Relaxed structures: Cu2SiS3

Biaxial strain was applied to Cu2SiS3 in the (010) plane. Positive strain is tensile. Indices refer to the conventional cell of the ordered crystal (Imm2). The atoms and the rest of the lattice relaxed, so that the only stress is the imposed one.

Cu2SiS3 (Imm2), relaxed in r2SCAN+rVV10 (our DFT code):
{"group": "Imm2", "cell": {"a": 3.62, "b": 10.879, "c": 5.253}, "sites": [["Cu", "4d", 0, 0.337, 0.9983], ["S", "2b", 0, 0.5, 0.7239], ["S", "4d", 0, 0.1633, 0.7562], ["Si", "2a", 0, 0, 0.9669]]}

Cu2SiS3 (Imm2), relaxed in MS0 (VASP):
{"group": "Imm2", "cell": {"a": 3.626, "b": 10.886, "c": 5.291}, "sites": [["Cu", "4d", 0, 0.338, 0.0001], ["S", "2b", 0, 0.5, 0.72], ["S", "4d", 0, 0.1631, 0.7568], ["Si", "2a", 0, 0, 0.966]]}

Cu2SiS3 (Imm2), relaxed in PBEsol+D3 (SIESTA):
{"group": "Imm2", "cell": {"a": 3.607, "b": 10.825, "c": 5.196}, "sites": [["Cu", "4d", 0, 0.3364, 0.9978], ["S", "2b", 0, 0.5, 0.7288], ["S", "4d", 0, 0.165, 0.7532], ["Si", "2a", 0, 0, 0.9691]]}

Cu2SiS3 (Imm2), -0.75% biaxial strain in the (010) plane, relaxed in HSE06 (our DFT code):
{"group": "Imm2", "cell": {"a": 3.595, "b": 11.054, "c": 5.325}, "sites": [["Cu", "4d", 0, 0.3366, 0.0044], ["S", "2b", 0, 0.5, 0.2802], ["S", "4d", 0, 0.1608, 0.2384], ["Si", "2a", 0, 0, 0.0342]]}

Cu2SiS3 (Imm2), -0.75% biaxial strain in the (010) plane, relaxed in PBEsol (our DFT code):
{"group": "Imm2", "cell": {"a": 3.607, "b": 10.904, "c": 5.163}, "sites": [["Cu", "4d", 0, 0.3369, 0.998], ["S", "2b", 0, 0.5, 0.7284], ["S", "4d", 0, 0.1647, 0.7545], ["Si", "2a", 0, 0, 0.9665]]}

Cu2SiS3 (Imm2), -0.75% biaxial strain in the (010) plane, relaxed in r2SCAN (our DFT code):
{"group": "Imm2", "cell": {"a": 3.607, "b": 10.979, "c": 5.234}, "sites": [["Cu", "4d", 0, 0.3365, 0.0036], ["S", "2b", 0, 0.5, 0.2748], ["S", "4d", 0, 0.1626, 0.2424], ["Si", "2a", 0, 0, 0.0334]]}

Cu2SiS3 (Imm2), -0.75% biaxial strain in the (010) plane, relaxed in LDA (GPAW):
{"group": "Imm2", "cell": {"a": 3.583, "b": 10.83, "c": 5.116}, "sites": [["Cu", "4d", 0, 0.3365, 0.0023], ["S", "2b", 0, 0.5, 0.2698], ["S", "4d", 0, 0.165, 0.2464], ["Si", "2a", 0, 0, 0.0329]]}

Cu2SiS3 (Imm2), -0.75% biaxial strain in the (010) plane, relaxed in r2SCAN+rVV10 (our DFT code):
{"group": "Imm2", "cell": {"a": 3.593, "b": 10.943, "c": 5.214}, "sites": [["Cu", "4d", 0, 0.3366, 0.996], ["S", "2b", 0, 0.5, 0.7263], ["S", "4d", 0, 0.1629, 0.7573], ["Si", "2a", 0, 0, 0.967]]}

Cu2SiS3 (Imm2), -0.75% biaxial strain in the (010) plane, relaxed in MS0 (VASP):
{"group": "Imm2", "cell": {"a": 3.596, "b": 10.952, "c": 5.256}, "sites": [["Cu", "4d", 0, 0.3375, 0.9963], ["S", "2b", 0, 0.5, 0.7233], ["S", "4d", 0, 0.1625, 0.7584], ["Si", "2a", 0, 0, 0.9671]]}

Cu2SiS3 (Imm2), -0.75% biaxial strain in the (010) plane, relaxed in PBEsol+D3 (SIESTA):
{"group": "Imm2", "cell": {"a": 3.58, "b": 10.893, "c": 5.157}, "sites": [["Cu", "4d", 0, 0.3362, 0.0044], ["S", "2b", 0, 0.5, 0.269], ["S", "4d", 0, 0.1646, 0.2455], ["Si", "2a", 0, 0, 0.0312]]}

Cu2SiS3 (Imm2), -1.5% biaxial strain in the (010) plane, relaxed in HSE06 (our DFT code):
{"group": "Imm2", "cell": {"a": 3.568, "b": 11.116, "c": 5.284}, "sites": [["Cu", "4d", 0, 0.3361, 0.0068], ["S", "2b", 0, 0.5, 0.2776], ["S", "4d", 0, 0.1604, 0.2375], ["Si", "2a", 0, 0, 0.0339]]}

Cu2SiS3 (Imm2), -1.5% biaxial strain in the (010) plane, relaxed in PBEsol (our DFT code):
{"group": "Imm2", "cell": {"a": 3.579, "b": 10.971, "c": 5.124}, "sites": [["Cu", "4d", 0, 0.3366, 0.9957], ["S", "2b", 0, 0.5, 0.7306], ["S", "4d", 0, 0.1643, 0.7558], ["Si", "2a", 0, 0, 0.9663]]}

Cu2SiS3 (Imm2), -1.5% biaxial strain in the (010) plane, relaxed in r2SCAN (our DFT code):
{"group": "Imm2", "cell": {"a": 3.58, "b": 11.042, "c": 5.194}, "sites": [["Cu", "4d", 0, 0.3361, 0.006], ["S", "2b", 0, 0.5, 0.2724], ["S", "4d", 0, 0.1622, 0.2413], ["Si", "2a", 0, 0, 0.0332]]}

Cu2SiS3 (Imm2), -1.5% biaxial strain in the (010) plane, relaxed in LDA (GPAW):
{"group": "Imm2", "cell": {"a": 3.555, "b": 10.897, "c": 5.078}, "sites": [["Cu", "4d", 0, 0.3363, 0.0046], ["S", "2b", 0, 0.5, 0.2677], ["S", "4d", 0, 0.1647, 0.2451], ["Si", "2a", 0, 0, 0.0331]]}

Cu2SiS3 (Imm2), -1.5% biaxial strain in the (010) plane, relaxed in r2SCAN+rVV10 (our DFT code):
{"group": "Imm2", "cell": {"a": 3.566, "b": 11.008, "c": 5.174}, "sites": [["Cu", "4d", 0, 0.3361, 0.0064], ["S", "2b", 0, 0.5, 0.2714], ["S", "4d", 0, 0.1626, 0.2415], ["Si", "2a", 0, 0, 0.0329]]}

Cu2SiS3 (Imm2), -1.5% biaxial strain in the (010) plane, relaxed in MS0 (VASP):
{"group": "Imm2", "cell": {"a": 3.569, "b": 11.01, "c": 5.216}, "sites": [["Cu", "4d", 0, 0.3376, 0.0059], ["S", "2b", 0, 0.5, 0.2746], ["S", "4d", 0, 0.1623, 0.2404], ["Si", "2a", 0, 0, 0.0329]]}

Cu2SiS3 (Imm2), -1.5% biaxial strain in the (010) plane, relaxed in PBEsol+D3 (SIESTA):
{"group": "Imm2", "cell": {"a": 3.553, "b": 10.963, "c": 5.118}, "sites": [["Cu", "4d", 0, 0.3356, 0.0069], ["S", "2b", 0, 0.5, 0.2665], ["S", "4d", 0, 0.1642, 0.2442], ["Si", "2a", 0, 0, 0.0313]]}

Cu2SiS3 (Imm2), -2.25% biaxial strain in the (010) plane, relaxed in HSE06 (our DFT code):
{"group": "Imm2", "cell": {"a": 3.541, "b": 11.18, "c": 5.244}, "sites": [["Cu", "4d", 0, 0.3355, 0.0093], ["S", "2b", 0, 0.5, 0.2749], ["S", "4d", 0, 0.16, 0.2365], ["Si", "2a", 0, 0, 0.0336]]}

Cu2SiS3 (Imm2), -2.25% biaxial strain in the (010) plane, relaxed in PBEsol (our DFT code):
{"group": "Imm2", "cell": {"a": 3.552, "b": 11.039, "c": 5.085}, "sites": [["Cu", "4d", 0, 0.3363, 0.0066], ["S", "2b", 0, 0.5, 0.2673], ["S", "4d", 0, 0.164, 0.2428], ["Si", "2a", 0, 0, 0.0339]]}

Cu2SiS3 (Imm2), -2.25% biaxial strain in the (010) plane, relaxed in r2SCAN (our DFT code):
{"group": "Imm2", "cell": {"a": 3.552, "b": 11.106, "c": 5.155}, "sites": [["Cu", "4d", 0, 0.3357, 0.0083], ["S", "2b", 0, 0.5, 0.27], ["S", "4d", 0, 0.1619, 0.2401], ["Si", "2a", 0, 0, 0.0332]]}

Cu2SiS3 (Imm2), -2.25% biaxial strain in the (010) plane, relaxed in LDA (GPAW):
{"group": "Imm2", "cell": {"a": 3.528, "b": 10.966, "c": 5.039}, "sites": [["Cu", "4d", 0, 0.3361, 0.0069], ["S", "2b", 0, 0.5, 0.2657], ["S", "4d", 0, 0.1644, 0.2436], ["Si", "2a", 0, 0, 0.0335]]}

Cu2SiS3 (Imm2), -2.25% biaxial strain in the (010) plane, relaxed in r2SCAN+rVV10 (our DFT code):
{"group": "Imm2", "cell": {"a": 3.539, "b": 11.074, "c": 5.135}, "sites": [["Cu", "4d", 0, 0.3357, 0.0088], ["S", "2b", 0, 0.5, 0.269], ["S", "4d", 0, 0.1622, 0.2402], ["Si", "2a", 0, 0, 0.0329]]}

Cu2SiS3 (Imm2), -2.25% biaxial strain in the (010) plane, relaxed in MS0 (VASP):
{"group": "Imm2", "cell": {"a": 3.542, "b": 11.068, "c": 5.176}, "sites": [["Cu", "4d", 0, 0.3372, 0.0074], ["S", "2b", 0, 0.5, 0.2728], ["S", "4d", 0, 0.1621, 0.2395], ["Si", "2a", 0, 0, 0.0334]]}

Cu2SiS3 (Imm2), -2.25% biaxial strain in the (010) plane, relaxed in PBEsol+D3 (SIESTA):
{"group": "Imm2", "cell": {"a": 3.526, "b": 11.034, "c": 5.079}, "sites": [["Cu", "4d", 0, 0.3353, 0.0094], ["S", "2b", 0, 0.5, 0.2642], ["S", "4d", 0, 0.1639, 0.2427], ["Si", "2a", 0, 0, 0.0317]]}

Cu2SiS3 (Imm2), -2.25% biaxial strain in the (010) plane, other dimensions held, relaxed in HSE06 (our DFT code):
{"group": "Imm2", "cell": {"a": 3.541, "b": 10.996, "c": 5.244}, "sites": [["Cu", "4d", 0, 0.3366, 0.007], ["S", "2b", 0, 0.5, 0.2765], ["S", "4d", 0, 0.1612, 0.2381], ["Si", "2a", 0, 0, 0.0333]]}

Cu2SiS3 (Imm2), -2.25% biaxial strain in the (010) plane, other dimensions held, relaxed in PBEsol (our DFT code):
{"group": "Imm2", "cell": {"a": 3.552, "b": 10.84, "c": 5.085}, "sites": [["Cu", "4d", 0, 0.3371, 0.0039], ["S", "2b", 0, 0.5, 0.2696], ["S", "4d", 0, 0.1652, 0.2447], ["Si", "2a", 0, 0, 0.0333]]}

Cu2SiS3 (Imm2), -2.25% biaxial strain in the (010) plane, other dimensions held, relaxed in r2SCAN (our DFT code):
{"group": "Imm2", "cell": {"a": 3.552, "b": 10.918, "c": 5.155}, "sites": [["Cu", "4d", 0, 0.3366, 0.0059], ["S", "2b", 0, 0.5, 0.2719], ["S", "4d", 0, 0.163, 0.2419], ["Si", "2a", 0, 0, 0.0327]]}

Cu2SiS3 (Imm2), -2.25% biaxial strain in the (010) plane, other dimensions held, relaxed in LDA (GPAW):
{"group": "Imm2", "cell": {"a": 3.528, "b": 10.764, "c": 5.039}, "sites": [["Cu", "4d", 0, 0.3368, 0.0041], ["S", "2b", 0, 0.5, 0.2681], ["S", "4d", 0, 0.1655, 0.2455], ["Si", "2a", 0, 0, 0.0328]]}

Cu2SiS3 (Imm2), -2.25% biaxial strain in the (010) plane, other dimensions held, relaxed in r2SCAN+rVV10 (our DFT code):
{"group": "Imm2", "cell": {"a": 3.539, "b": 10.879, "c": 5.135}, "sites": [["Cu", "4d", 0, 0.3367, 0.0061], ["S", "2b", 0, 0.5, 0.2711], ["S", "4d", 0, 0.1634, 0.2421], ["Si", "2a", 0, 0, 0.0324]]}

Cu2SiS3 (Imm2), -2.25% biaxial strain in the (010) plane, other dimensions held, relaxed in MS0 (VASP):
{"group": "Imm2", "cell": {"a": 3.542, "b": 10.886, "c": 5.176}, "sites": [["Cu", "4d", 0, 0.3378, 0.0059], ["S", "2b", 0, 0.5, 0.2739], ["S", "4d", 0, 0.163, 0.2411], ["Si", "2a", 0, 0, 0.0322]]}

Cu2SiS3 (Imm2), -2.25% biaxial strain in the (010) plane, other dimensions held, relaxed in PBEsol+D3 (SIESTA):
{"group": "Imm2", "cell": {"a": 3.526, "b": 10.825, "c": 5.079}, "sites": [["Cu", "4d", 0, 0.3364, 0.0061], ["S", "2b", 0, 0.5, 0.2671], ["S", "4d", 0, 0.1651, 0.2448], ["Si", "2a", 0, 0, 0.0313]]}
